Orthorhombic PtCo3 from first principles

PtCo3 was built from RhCo3 (Imm2) by replacing Rh by Pt.

PBEsol: plane-wave DFT (VASP), gave the structure
HSE06: hybrid DFT (our DFT code), at the PBEsol geometry

Computing times, on virtual CPUs of a shared AMD EPYC server
Method | k-points | One run
PBEsol (VASP) | 14×14×14 | not given
MS-B86bl (VASP) | 14×14×14 | not given
r2SCAN (our DFT code) | 14×14×14 | 1.8 min on 2 CPUs
HSE06 (our DFT code) | 11×11×11 | 2.2 min on 12 CPUs
PBEsol+DMFT (w2dynamics) | 16×16×16 | not given
One run is the wall time to compute the 4-atom cell from scratch, at fixed geometry with those k-points, plus any analysis of its bands, orbitals and charges, which differs between methods. DMFT's k-points and times are for primitive cells, which can have fewer atoms, and one run covers its bands and all the iterations of its loop.

The anisotropy is the energy with the spins across an axis, as a mean over such directions, less that with them along it. Here that axis is the orthorhombic axis of 8.20 Å. It is the spin-orbit part alone, with no dipolar or shape energy, for a perfectly ordered crystal at 0 K, from the magnetic force theorem on a finer k-mesh than the one listed (in the first method, 25×25×25). In tests on 17 metals, PBEsol gave the measured sign for 16, but came within a factor of two for only 10. HSE06 tends to make a metal's bands too wide and its moments too large, so a GGA is often nearer to measurement. Bulk PtCo3 was computed with parallel spins. At its relaxed geometry under PBEsol, one antiparallel start ends about 235 meV per magnetic atom higher, and no other order was tried.

The crystal is orthorhombic (Imm2). Its primitive cell in extended XYZ format, in Å:
4
Lattice="-2.5977 0 0 0 0 -4.4031 1.2988 -4.1006 -2.2016" pbc="T T T"
Co 0 0 -4.4
Co 0 -2.091 -1.494
Co -1.299 -2.009 -3.696
Pt -1.299 0 -2.178

Property | Method and value
Formation energy (eV/atom) | PBEsol gives −0.027
Spin moment per atom (μB) | PBEsol gives 1.35, HSE06 gives 1.59
Volume per atom (Å³) | PBEsol gives 11.73
Magnetocrystalline anisotropy (positive for an easy axis), in meV/atom | PBEsol gives 0.521

It has no band gap in PBEsol, and the states at the Fermi level are mainly Co d. It has none in HSE06 either. r2SCAN in our DFT code disagrees on the magnetocrystalline anisotropy (positive for an easy axis), giving 0.390 meV/atom. LDA in our DFT code disagrees on the magnetocrystalline anisotropy (positive for an easy axis), giving 0.652 meV/atom. Dynamical mean-field theory (PBEsol+DMFT in w2dynamics; U = 7.3 eV and J = 0.88 eV on Co d) describes the paramagnet at 600 K. Such results depend on U and J. The paramagnet is a metal whose quasiparticles are damped, so its mass enhancement is rough. It has a mass enhancement of 2.4 and unscreened d moments of up to 1.0 μB.

A sample of this composition has been made, with a cell that fits Pm-3m (quoted by Okafor et al., 2024).

At 0 K, PBEsol in our DFT code finds no imaginary vibration at the zone centre.